Relaxed structures: FeCoB2

Films of FeCoB2 with (010) faces were cut to different thicknesses. Each has the bulk's composition, and bare surfaces. Indices refer to the conventional cell of the ordered crystal (Pmc21). The in-plane lattice was held at the bulk's, and all atoms relaxed.

The (010) surface of FeCoB2 (Pmc21), 7.8 Å film, spin-polarized, relaxed in PBEsol (Quantum ESPRESSO):
16
Lattice="5.1913 0 0 0 3.0059 0 0 0 19.8633" pbc="T T F"
B 5.028 0 6.63
Fe 3.624 1.503 6.557
B 0.38 1.503 7.204
Co 1.716 0 7.461
Co 4.129 0 8.489
B 2.736 1.503 8.499
B 2.309 0 9.444
Fe 0.844 1.503 9.407
B 4.905 0 10.42
Fe 3.44 1.503 10.457
Co 1.534 0 11.374
B 0.14 1.503 11.364
Co 4.312 0 12.402
B 2.975 1.503 12.659
B 2.432 0 13.233
Fe 1.028 1.503 13.306

The (010) surface of FeCoB2 (Pmc21), 11.7 Å film, spin-polarized, relaxed in PBEsol (Quantum ESPRESSO):
24
Lattice="5.1913 0 0 0 3.0059 0 0 0 23.7724" pbc="T T F"
B 5.053 0 6.645
Fe 3.651 1.503 6.559
B 0.376 1.503 7.273
Co 1.742 0 7.457
Co 4.168 0 8.495
B 2.755 1.503 8.484
B 2.338 0 9.438
Fe 0.872 1.503 9.429
B 4.96 0 10.44
Fe 3.477 1.503 10.424
Co 1.615 0 11.393
B 0.141 1.503 11.399
Co 4.21 0 12.379
B 2.737 1.503 12.373
B 2.364 0 13.333
Fe 0.882 1.503 13.348
B 4.934 0 14.334
Fe 3.468 1.503 14.343
Co 1.572 0 15.277
B 0.159 1.503 15.288
Co 4.338 0 16.315
B 2.971 1.503 16.5
B 2.458 0 17.127
Fe 1.055 1.503 17.213
